Relaxed structures: CoSi2

The crystal structure of CoSi2 at 4 GPa was changed from P-3m1 to fluorite, AlB2 type or MoSi2 type. The composition was held, and the atoms and the lattice relaxed at 4 GPa within each structure's symmetry.

CoSi2 (P6/mmm), at 4 GPa, relaxed in PBEsol (VASP):
{"group": "P6/mmm", "cell": {"a": 4.082, "c": 2.465}, "sites": [["Co", "1a", 0, 0, 0], ["Si", "2d", "1/3", "2/3", 0.5]]}

CoSi2 (I4/mmm), at 4 GPa, relaxed in PBEsol (VASP):
{"group": "I4/mmm", "cell": {"a": 3.143, "c": 6.96}, "sites": [["Co", "2a", 0, 0, 0], ["Si", "4e", 0, 0, 0.3349]]}
